Relaxed structures: K2ThAu2Te4

In K2ThAu2Te4, one Te atom in 16 (next to 2 Au) was replaced by Se or Bi. All runs used one cell of 36 atoms, in which the atoms and the lattice relaxed.

K2ThAu2Te4 (C2/m), relaxed in r2SCAN:
{"group": "C2/m", "cell": {"a": 17.43, "b": 4.581, "c": 8.442, "beta": 112.71}, "sites": [["Au", "4i", 0.1329, 0.5, 0.2413], ["K", "4i", 0.1377, 0, 0.5805], ["Te", "4i", 0.0239, 0.5, 0.7597], ["Te", "4i", 0.2007, 0, 0.1849], ["Th", "2a", 0, 0, 0]]}

K2ThAu2Te4 (C2/m), relaxed in r2SCAN+D3(BJ)-ATM:
{"group": "C2/m", "cell": {"a": 17.042, "b": 4.563, "c": 8.314, "beta": 112.03}, "sites": [["Au", "4i", 0.1349, 0.5, 0.2393], ["K", "4i", 0.1368, 0, 0.5764], ["Te", "4i", 0.0245, 0.5, 0.7567], ["Te", "4i", 0.2041, 0, 0.179], ["Th", "2a", 0, 0, 0]]}

Se substituting for Te (next to 2 Au) in K2ThAu2Te4 (C2/m), 1 in 16, relaxed in r2SCAN:
36
Lattice="0 -9.1419 0 4.0304 4.571 -7.4358 14.7968 -4.571 6.2964" pbc="T T T"
Te 6.982 0 -6.042
Te 3.396 -2.291 -5.34
Te 3.396 2.291 -5.34
K 13.227 -6.865 -2.978
K 13.227 -2.277 -2.978
Te 10.118 -4.571 -2.635
Te 10.092 0 -2.648
K 3.811 -4.571 -2.481
K 3.822 0 -2.465
Te 6.467 -6.841 -1.901
Te 6.467 -2.301 -1.901
Au 16.463 -6.865 -1.156
Au 16.463 -2.277 -1.156
Au 6.975 0 -0.585
Au 11.804 -9.142 -0.527
Th 9.391 -6.854 -0.528
Au 6.958 -4.571 -0.515
Au 11.827 -4.571 -0.5
Th 9.391 -2.288 -0.528
Au 2.461 -6.786 -0.037
Th 0.028 -4.571 -0.022
Au 2.461 -2.356 -0.037
Th 0.099 0 -0.014
Te 12.319 -6.865 0.834
Te 12.319 -2.277 0.834
Se 2.858 -9.142 1.031
K 15.04 -9.142 1.262
K 15.027 -4.571 1.279
Te 8.656 -9.142 1.571
Te 8.681 -4.571 1.585
K 5.479 -6.97 1.902
K 5.479 -2.172 1.902
Te 15.527 -11.422 4.145
Te 15.527 -6.862 4.145
Te 11.914 -4.571 4.934
Te 11.882 -9.142 4.958

Se substituting for Te (next to 2 Au) in K2ThAu2Te4 (C2/m), 1 in 16, relaxed in PBEsol:
36
Lattice="0 -9.0606 0 4.0572 4.5303 -7.1401 14.6596 -4.5303 5.9182" pbc="T T T"
Se 6.847 -4.53 -6.008
Te 6.926 0 -5.67
Te 3.403 -2.272 -5.104
Te 3.403 2.272 -5.104
K 13.141 -6.801 -2.842
K 13.141 -2.259 -2.842
Te 10.09 -4.53 -2.614
Te 10.053 0 -2.631
K 3.79 -4.53 -2.318
K 3.801 0 -2.315
Te 6.495 -6.783 -2.041
Te 6.495 -2.277 -2.041
Au 16.429 -6.802 -1.36
Au 16.429 -2.259 -1.36
Au 6.988 -4.53 -0.653
Au 7.009 0 -0.709
Th 9.339 -6.793 -0.555
Th 9.339 -2.268 -0.555
Au 11.669 -9.061 -0.448
Au 11.69 -4.53 -0.413
Au 2.372 -6.748 0.048
Th 0.025 -4.53 -0.037
Au 2.372 -2.313 0.048
Th 0.082 0 -0.034
Te 12.191 -6.805 0.927
Te 12.191 -2.255 0.927
K 14.957 -9.061 1.004
K 14.947 -4.53 1.02
Te 8.596 -9.061 1.501
Te 8.613 -4.53 1.514
K 5.463 -6.889 1.717
K 5.463 -2.172 1.717
Te 15.39 -11.319 3.794
Te 15.39 -6.803 3.794
Te 11.815 -9.061 4.444
Te 11.842 -4.53 4.426

Se substituting for Te (next to 2 Au) in K2ThAu2Te4 (C2/m), 1 in 16, relaxed in HSE06:
36
Lattice="0 -9.1549 0 3.9215 4.5774 -7.4803 14.8921 -4.5774 6.6025" pbc="T T T"
Te 6.849 0 -6.095
Te 3.284 -2.293 -5.412
Te 3.284 2.293 -5.412
K 13.259 -6.874 -2.9
K 13.259 -2.281 -2.9
K 3.848 -4.577 -2.537
Te 10.119 -4.577 -2.48
K 3.862 0 -2.525
Te 10.094 0 -2.489
Te 6.491 -6.851 -1.794
Te 6.491 -2.304 -1.794
Au 16.457 -6.874 -0.923
Au 16.457 -2.281 -0.923
Au 6.969 0 -0.486
Au 11.79 -9.155 -0.362
Th 9.38 -6.863 -0.397
Au 6.951 -4.577 -0.417
Th 9.38 -2.292 -0.397
Au 11.809 -4.577 -0.339
Au 2.466 -6.823 -0.008
Th 0.033 -4.577 -0.025
Au 2.466 -2.332 -0.008
Th 0.099 0 -0.019
Te 12.273 -6.873 0.99
Te 12.273 -2.282 0.99
Se 2.818 -9.155 1.084
K 14.989 -9.155 1.572
K 14.974 -4.577 1.596
Te 8.63 -9.155 1.677
Te 8.659 -4.577 1.691
K 5.433 -6.971 2.093
K 5.433 -2.184 2.093
Te 15.638 -11.436 4.474
Te 15.638 -6.874 4.474
Te 12.014 -9.155 5.244
Te 12.04 -4.577 5.222

Bi substituting for Te (next to 2 Au) in K2ThAu2Te4 (C2/m), 1 in 16, relaxed in r2SCAN:
36
Lattice="0 -9.1106 0 4.1312 4.5553 -7.3942 14.9733 -4.5553 6.1506" pbc="T T T"
Th 4.131 -4.555 -7.34
Te 7.044 0 -6.08
Bi 6.963 -4.555 -5.537
Te 3.338 -2.259 -5.272
Te 3.338 2.259 -5.272
K 13.436 -6.834 -3.063
K 13.436 -2.277 -3.063
Te 10.273 -4.555 -2.786
Te 10.296 0 -2.775
K 3.867 -4.555 -2.403
K 3.863 0 -2.373
Te 6.632 -6.841 -2.051
Te 6.632 -2.27 -2.051
Au 16.652 -6.828 -1.281
Au 16.652 -2.282 -1.281
Th 19.087 -4.555 -1.229
Th 9.564 -6.834 -0.668
Au 7.144 -4.555 -0.713
Th 9.564 -2.277 -0.668
Au 7.14 0 -0.675
Au 11.99 -9.111 -0.635
Au 11.972 -4.555 -0.648
Au 2.461 -6.998 0.118
Au 2.461 -2.112 0.118
Te 12.494 -6.829 0.71
Te 12.494 -2.281 0.71
K 15.208 -9.111 1.193
K 15.206 -4.555 1.213
Te 8.83 -4.555 1.441
Te 8.848 -9.111 1.45
K 5.719 -6.808 1.73
K 5.719 -2.303 1.73
Te 15.734 -11.378 4.084
Te 15.734 -6.843 4.084
Te 12.044 -9.111 4.744
Te 12.05 -4.555 4.76

Bi substituting for Te (next to 2 Au) in K2ThAu2Te4 (C2/m), 1 in 16, relaxed in PBEsol:
36
Lattice="0 -9.0217 0 4.1749 4.5108 -7.13 14.7537 -4.5108 5.7197" pbc="T T T"
Th 4.184 -4.511 -7.081
Th 4.174 0 -7.107
Te 7.027 0 -5.685
Bi 6.945 -4.511 -5.222
Te 3.388 -2.241 -5.042
Te 3.388 2.241 -5.042
K 13.305 -6.764 -2.993
K 13.305 -2.258 -2.993
Te 10.143 -4.511 -2.84
Te 10.204 0 -2.815
K 3.822 -4.511 -2.263
Te 6.614 -6.77 -2.231
Te 6.614 -2.252 -2.231
K 3.818 0 -2.227
Au 16.576 -6.761 -1.538
Au 16.576 -2.261 -1.538
Au 7.13 -4.511 -0.86
Au 7.128 0 -0.837
Th 9.471 -6.766 -0.744
Au 11.781 -4.511 -0.655
Th 9.471 -2.255 -0.744
Au 11.813 -9.022 -0.624
Au 2.377 -6.88 0.182
Au 2.377 -2.141 0.182
Te 12.331 -6.758 0.726
Te 12.331 -2.264 0.726
K 15.085 -9.022 0.873
K 15.084 -4.511 0.887
Te 8.752 -9.022 1.342
Te 8.738 -4.511 1.334
K 5.664 -6.752 1.512
K 5.664 -2.27 1.512
Te 15.513 -11.267 3.684
Te 15.513 -6.776 3.684
Te 11.919 -9.022 4.205
Te 11.915 -4.511 4.225

Bi substituting for Te (next to 2 Au) in K2ThAu2Te4 (C2/m), 1 in 16, relaxed in r2SCAN+D3(BJ)-ATM:
36
Lattice="0 -9.0745 0 4.126 4.5373 -7.2688 14.7715 -4.5373 5.944" pbc="T T T"
Th 4.129 -4.537 -7.223
Te 7.024 0 -5.928
Bi 6.935 -4.537 -5.407
Te 3.336 -2.25 -5.163
Te 3.336 2.25 -5.163
K 13.271 -6.805 -3.052
K 13.271 -2.27 -3.052
Te 10.165 -4.537 -2.809
Te 10.188 0 -2.798
K 3.812 -4.537 -2.365
K 3.809 0 -2.341
Te 6.547 -6.814 -2.11
Te 6.547 -2.261 -2.11
Au 16.461 -6.801 -1.387
Au 16.461 -2.274 -1.387
Th 18.884 -4.537 -1.317
Au 7.05 -4.537 -0.756
Au 11.872 -9.075 -0.651
Th 9.46 -6.807 -0.698
Au 11.852 -4.537 -0.661
Th 9.46 -2.268 -0.698
Au 7.045 0 -0.721
Au 2.452 -6.96 0.119
Au 2.452 -2.115 0.119
Te 12.369 -6.803 0.709
Te 12.369 -2.271 0.709
K 15.067 -9.075 1.059
K 15.062 -4.537 1.077
Te 8.741 -9.075 1.412
Te 8.725 -4.537 1.403
K 5.667 -6.785 1.652
K 5.667 -2.289 1.652
Te 15.529 -11.333 3.877
Te 15.529 -6.816 3.877
Te 11.868 -9.075 4.498
Te 11.867 -4.537 4.518

Bi substituting for Te (next to 2 Au) in K2ThAu2Te4 (C2/m), 1 in 16, relaxed in HSE06:
36
Lattice="0 -9.1338 0 4.0345 4.5669 -7.4249 15.0626 -4.5669 6.4218" pbc="T T T"
Th 4.029 -4.567 -7.36
Th 4.017 0 -7.392
Te 6.925 0 -6.064
Bi 6.83 -4.567 -5.538
Te 3.231 -2.266 -5.314
Te 3.231 2.266 -5.314
K 13.481 -6.849 -3.004
K 13.481 -2.284 -3.004
Te 10.278 -4.567 -2.656
Te 10.301 0 -2.647
K 3.882 -4.567 -2.415
K 3.882 0 -2.394
Te 6.662 -6.853 -1.962
Te 6.662 -2.28 -1.962
Au 16.651 -6.84 -1.059
Au 16.651 -2.294 -1.059
Th 9.562 -6.851 -0.566
Au 7.15 -4.567 -0.628
Th 9.562 -2.282 -0.566
Au 7.141 0 -0.606
Au 11.985 -9.134 -0.507
Au 11.972 -4.567 -0.521
Au 2.433 -6.999 0.166
Au 2.433 -2.135 0.166
Te 12.46 -6.846 0.827
Te 12.46 -2.288 0.827
Te 8.841 -9.134 1.524
K 15.155 -9.134 1.496
Te 8.832 -4.567 1.52
K 15.152 -4.567 1.523
K 5.69 -6.823 1.883
K 5.69 -2.311 1.883
Te 15.828 -11.409 4.395
Te 15.828 -6.858 4.395
Te 12.179 -9.134 4.997
Te 12.17 -4.567 5.034
